Relaxed structures: In2GeSiO7

In In2GeSiO7, one O atom in 21 (site 3 of 5) was replaced by H, N or F. All runs used one cell of 33 atoms, in which the atoms and the lattice relaxed.

H substituting for O (site 3 of 5) in In2GeSiO7 (Cm), 1 in 21, relaxed in PBEsol (VASP):
33
Lattice="0 5.5743 -4.7651 -4.4447 4.324 4.8006 4.4447 4.324 4.8006" pbc="T T T"
Si 0 4.547 -2.849
O 0 5.968 -2.098
Ge 0 7.732 -1.905
O 0 3.468 -1.535
O -1.503 7.982 -1.002
O 1.503 7.982 -1.002
In -2.735 6.606 0.011
In 2.735 6.606 0.011
O -1.359 5.276 1.067
O 1.359 5.276 1.067
O -3.092 8.595 1.058
O 3.092 8.595 1.058
O 0 2.748 1.192
O 0 9.449 1.277
Si 0 5.515 1.986
O 0 7.01 2.585
Ge 0 8.724 2.88
O 0 4.555 3.339
O 0 11.324 3.443
O -2.918 5.716 3.79
O 2.918 5.716 3.79
O -1.503 9.01 3.77
O 1.503 9.01 3.77
In -1.691 4.328 4.805
In 1.691 4.328 4.805
In -2.677 7.657 4.9
In 2.677 7.657 4.9
O -1.361 6.302 5.893
O 1.361 6.302 5.893
O 0 10.267 5.984
Si 0 6.566 6.785
H 0 8.037 7.158
Ge 0 10.237 7.736

N substituting for O (site 3 of 5) in In2GeSiO7 (Cm), 1 in 21, spin-polarized, relaxed in PBEsol (VASP):
33
Lattice="0 5.5968 -4.6918 -4.3929 4.3862 4.7804 4.3929 4.3862 4.7804" pbc="T T T"
Si 0 4.54 -2.755
O 0 6.064 -2.218
Ge 0 7.768 -1.847
O 0 3.625 -1.38
O -1.471 8.036 -0.923
O 1.471 8.036 -0.923
In -2.704 6.67 0.072
In 2.704 6.67 0.072
O -1.357 5.332 1.078
O 1.357 5.332 1.078
O -3.037 8.661 1.112
O 3.037 8.661 1.112
O 0 2.897 1.254
O 0 9.561 1.322
Si 0 5.579 1.989
O 0 7.1 2.543
Ge 0 8.8 2.896
O 0 4.657 3.36
O 0 11.397 3.455
O -2.906 5.821 3.803
O 2.906 5.821 3.803
O -1.465 9.11 3.82
O 1.465 9.11 3.82
In -1.697 4.394 4.764
In 1.697 4.394 4.764
In -2.697 7.736 4.827
In 2.697 7.736 4.827
O -1.362 6.343 5.806
O 1.362 6.343 5.806
O 0 10.594 6.059
Si 0 6.604 6.702
N 0 8.193 7.246
Ge 0 9.911 7.685

F substituting for O (site 3 of 5) in In2GeSiO7 (Cm), 1 in 21, relaxed in PBEsol (VASP):
33
Lattice="0 5.6195 -4.7675 -4.4317 4.354 4.797 4.4317 4.354 4.797" pbc="T T T"
Si 0 4.569 -2.859
O 0 5.999 -2.117
Ge 0 7.75 -1.918
O 0 3.511 -1.529
O -1.485 8.04 -1.002
O 1.485 8.04 -1.002
In -2.713 6.648 0.017
In 2.713 6.648 0.017
O -3.076 8.655 1.047
O 3.076 8.655 1.047
O -1.361 5.298 1.067
O 1.361 5.298 1.067
O 0 2.781 1.209
O 0 9.622 1.299
Si 0 5.572 1.975
O 0 7.118 2.429
Ge 0 8.802 2.866
O 0 4.669 3.361
O 0 11.354 3.451
O -2.913 5.783 3.789
O 2.913 5.783 3.789
O -1.495 9.063 3.777
O 1.495 9.063 3.777
In -1.7 4.353 4.774
In 1.7 4.353 4.774
In -2.663 7.711 4.908
In 2.663 7.711 4.908
O -1.374 6.324 5.89
O 1.374 6.324 5.89
O 0 10.401 5.986
Si 0 6.474 6.765
F 0 8.07 7.226
Ge 0 10.34 7.73
